Computed properties of CdZn4S4Se (R3m)

The starting structure is that of ZnS (R3m), with 1/5 of the Zn replaced by Cd and 1/5 of the S replaced by Se in one ordered arrangement.

How was it computed?
VASP relaxed the cell in PBEsol, with PBE PAW potentials (S, Zn, Se, Cd), a 450 eV cutoff, Gaussian smearing of 0.02 eV. That geometry also served for mBJ (VASP). A copy was also relaxed with the machine-learned potential MACE-MPA-0.

Computing times, on virtual CPUs of a shared server
Method | k-points | One run
PBEsol (VASP) | 8×8×8 | 2.8 min on 4 CPUs
mBJ (VASP) | 8×8×8 | 4.3 min on 4 CPUs
MACE-MPA-0 | n/a | under 1 s on 1 CPU
One run is the wall time to compute the 10-atom cell from scratch, at fixed geometry with those k-points, plus any analysis of its bands, orbitals and charges, which differs between methods.

The formation energy's elemental references include the S8 molecule.

Where are the atoms?
The crystal is trigonal (R3m). Its primitive cell in fractional coordinates:
a, b, c = 3.885, 3.885, 16.158 Å; α, β, γ = 96.9°, 90°, 60°
S 0.3191 0.3618 0.0427
S 0.9116 0.1767 0.2651
S 0.5152 0.9696 0.4544
S 0.7848 0.4304 0.6455
Zn 0.8635 0.273 0.4095
Zn 0.4667 0.0666 0.5999
Zn 0.7367 0.5267 0.79
Zn 0.0008 0.9985 0.9977
Se 0.0515 0.8969 0.8454
Cd 0.2667 0.4665 0.1998

What does the calculation predict?
Property | Method and value
Band gap (eV) | PBEsol gives 1.40, mBJ gives 2.97
Formation energy (eV/atom) | PBEsol gives −0.724, MACE-MPA-0 gives −0.741
Volume per atom (Å³) | PBEsol gives 20.92, MACE-MPA-0 gives 22.06
Bulk modulus (GPa) | MACE-MPA-0 gives 61

In PBEsol the gap is direct; the valence edge is mainly Se p and S p; the conduction edge is mainly Zn s and S s. The force field Stillinger-Weber disagrees on the bulk modulus, giving 81 GPa.

What is known of its stability?
At 0 K, MACE-MPA-0 finds no imaginary vibration in a supercell of 40 atoms.